Relaxed structures: LaYO3

In LaYO3, one La atom in 8 was replaced by Ce, Eu or Lu. All runs used one cell of 40 atoms, in which the atoms and the lattice relaxed.

Ce substituting for La in LaYO3 (Pnma), 1 in 8, spin-polarized, relaxed in PBEsol:
40
Lattice="-6.0392 0 -5.8344 6.043 0 -5.8384 0 -8.4651 0" pbc="T T T"
Y 0.005 -8.463 -11.668
Y 0.005 -4.235 -11.668
O 0.368 -2.116 -10.907
O -1.153 -7.859 -9.858
O -1.153 -4.838 -9.858
Ce 0.288 -6.349 -8.853
Y -3.015 -8.464 -8.752
Y 3.019 -8.462 -8.757
Y -3.015 -4.234 -8.752
Y 3.019 -4.236 -8.757
La -0.299 -2.116 -8.653
O -3.392 -6.349 -7.986
O 2.633 -6.349 -7.99
O 1.191 -3.623 -7.618
O 1.191 -0.61 -7.618
O -1.839 -3.63 -6.965
O 4.2 -3.643 -6.963
O -1.839 -0.602 -6.965
O 4.2 -0.589 -6.963
O -0.362 -6.349 -6.638
La -3.322 -2.116 -5.932
La 2.714 -2.116 -5.945
Y 0.002 -8.463 -5.843
Y 0.002 -4.235 -5.843
La -2.718 -6.349 -5.733
La 3.319 -6.349 -5.748
O 0.363 -2.116 -5.07
O -4.193 -7.869 -4.712
O 1.846 -7.866 -4.709
O -4.193 -4.828 -4.712
O 1.846 -4.831 -4.709
O -1.18 -7.86 -4.055
O -1.18 -4.838 -4.055
O -2.652 -2.116 -3.679
O 3.39 -2.116 -3.689
La 0.306 -6.349 -3.015
La -0.301 -2.116 -2.818
O 1.179 -3.637 -1.788
O 1.179 -0.595 -1.788
O -0.374 -6.349 -0.767

Lu substituting for La in LaYO3 (Pnma), 1 in 8, relaxed in PBEsol:
40
Lattice="-6.0233 0 -5.8127 6.0138 0 -5.8028 0 -8.4535 0" pbc="T T T"
Y -0.018 -8.437 -11.586
Y -0.018 -4.243 -11.586
O 0.35 -2.113 -10.859
O -1.055 -7.818 -9.706
O -1.055 -4.862 -9.706
Lu 0.312 -6.34 -8.872
Y -2.976 -8.427 -8.715
Y 2.982 -8.449 -8.716
Y -2.976 -4.254 -8.715
Y 2.982 -4.231 -8.716
La -0.3 -2.113 -8.609
O 2.489 -6.34 -7.975
O -3.413 -6.34 -7.937
O 1.212 -3.564 -7.553
O 1.212 -0.662 -7.553
O 4.149 -3.695 -6.892
O -1.85 -3.631 -6.914
O -1.85 -0.596 -6.914
O 4.149 -0.532 -6.892
O -0.331 -6.34 -6.774
Y 0.001 -8.418 -5.856
Y 0.001 -4.263 -5.856
La -3.319 -2.113 -5.924
La 2.67 -2.113 -5.923
La 3.266 -6.34 -5.783
La -2.709 -6.34 -5.699
O 0.339 -2.113 -5.053
O -4.226 -7.8 -4.651
O 1.837 -7.847 -4.684
O -4.226 -4.88 -4.651
O 1.837 -4.833 -4.684
O -1.199 -7.816 -4.073
O -1.199 -4.864 -4.073
O -2.64 -2.113 -3.656
O 3.379 -2.113 -3.656
La 0.31 -6.34 -2.997
La -0.272 -2.113 -2.82
O 1.181 -3.646 -1.77
O 1.181 -0.581 -1.77
O -0.415 -6.34 -0.769
